Relaxed structures: Cr2VTe4

Films of Cr2VTe4 with (001) faces were cut to different thicknesses. Each has the bulk's composition, and bare surfaces. Indices refer to the conventional cell of the ordered crystal (C2/m). The in-plane lattice was held at the bulk's, and all atoms relaxed.

Cr2VTe4 (C2/m), spin-polarized, relaxed in PBE (VASP):
{"group": "C2/m", "cell": {"a": 13.991, "b": 4.012, "c": 6.981, "beta": 118.74}, "sites": [["Cr", "4i", 0.2415, 0.5, 0.7239], ["Te", "4i", 0.121, 0, 0.4524], ["Te", "4i", 0.1309, 0.5, 0.9694], ["V", "2a", 0, 0, 0]]}

The (001) surface of Cr2VTe4 (C2/m), 6.1 Å film, spin-polarized, relaxed in PBE (VASP):
7
Lattice="4.0118 0 0 -2.0059 6.9959 0 0 0 18.5472" pbc="T T F"
Te 2.006 2.553 6.841
Te 0 5.381 8.297
Cr 2.006 0.948 8.775
V 2.006 3.632 9.274
Cr 2.006 6.316 9.772
Te 0 1.883 10.25
Te 2.006 4.711 11.706

The (001) surface of Cr2VTe4 (C2/m), 12.3 Å film, spin-polarized, relaxed in PBE (VASP):
14
Lattice="4.0118 0 0 -2.0059 6.9959 0 0 0 24.6849" pbc="T T F"
Te 2.006 3.288 6.605
Cr 2.006 1.04 7.861
Te 0 5.574 9.015
V 2.006 3.712 9.248
Te 0 1.732 9.562
Cr 2.006 6.325 10.965
Te 2.006 3.829 12.042
Te 2.006 0.071 12.643
Cr 0 4.571 13.72
Te 0 2.168 15.123
V 2.006 0.188 15.437
Te 2.006 5.322 15.67
Cr 2.006 2.86 16.824
Te 2.006 0.612 18.079

The (001) surface of Cr2VTe4 (C2/m), 18.4 Å film, spin-polarized, relaxed in PBE (VASP):
21
Lattice="4.0118 0 0 -2.0059 6.9959 0 0 0 30.8226" pbc="T T F"
Te 2.006 3.267 6.617
Cr 2.006 1.026 7.881
Te 0 5.555 9.021
V 2.006 3.697 9.259
Te 0 1.721 9.578
Cr 2.006 6.314 10.975
Te 2.006 3.814 12.055
Te 2.006 0.081 12.642
Cr 0 4.575 13.726
Te 0 2.202 15.221
V 2.006 0.268 15.411
Te 2.006 5.33 15.602
Cr 2.006 2.957 17.097
Te 2.006 0.455 18.18
Te 0 3.718 18.767
Cr 0 1.219 19.848
Te 2.006 5.812 21.245
V 0 3.835 21.564
Te 2.006 1.977 21.802
Cr 0 6.506 22.942
Te 0 4.265 24.206
